Relaxed structures: TiWCS

In TiWCS, one S atom in 8 (next to 6 W) was replaced by O or Br. All runs used one cell of 32 atoms, in which the atoms and the lattice relaxed.

O substituting for S (next to 6 W) in TiWCS (P-6m2), 1 in 8, relaxed in PBEsol (Quantum ESPRESSO):
{"group": "P-6m2", "cell": {"a": 6.307, "c": 11.228}, "sites": [["C", "2i", "2/3", "1/3", 0.2536], ["C", "6n", 0.165, 0.3301, 0.2511], ["O", "1a", 0, 0, 0], ["S", "1d", "1/3", "2/3", 0.5], ["S", "3j", 0.002, 0.501, 0], ["S", "3k", 0.3325, 0.1662, 0.5], ["Ti", "2g", 0, 0, 0.3471], ["Ti", "6n", 0.5001, 0.0002, 0.3501], ["W", "2h", "1/3", "2/3", 0.159], ["W", "6n", 0.339, 0.1695, 0.1553]]}

Br substituting for S (next to 6 W) in TiWCS (P-6m2), 1 in 8, relaxed in PBEsol (Quantum ESPRESSO):
{"group": "P-6m2", "cell": {"a": 6.339, "c": 11.521}, "sites": [["Br", "1a", 0, 0, 0], ["C", "2i", "2/3", "1/3", 0.271], ["C", "6n", 0.166, 0.332, 0.2538], ["S", "1d", "1/3", "2/3", 0.5], ["S", "3j", 0.5033, 0.0066, 0], ["S", "3k", 0.3289, 0.1645, 0.5], ["Ti", "2g", 0, 0, 0.3495], ["Ti", "6n", 0.0056, 0.5028, 0.3558], ["W", "2h", "1/3", "2/3", 0.1639], ["W", "6n", 0.3558, 0.1779, 0.1683]]}
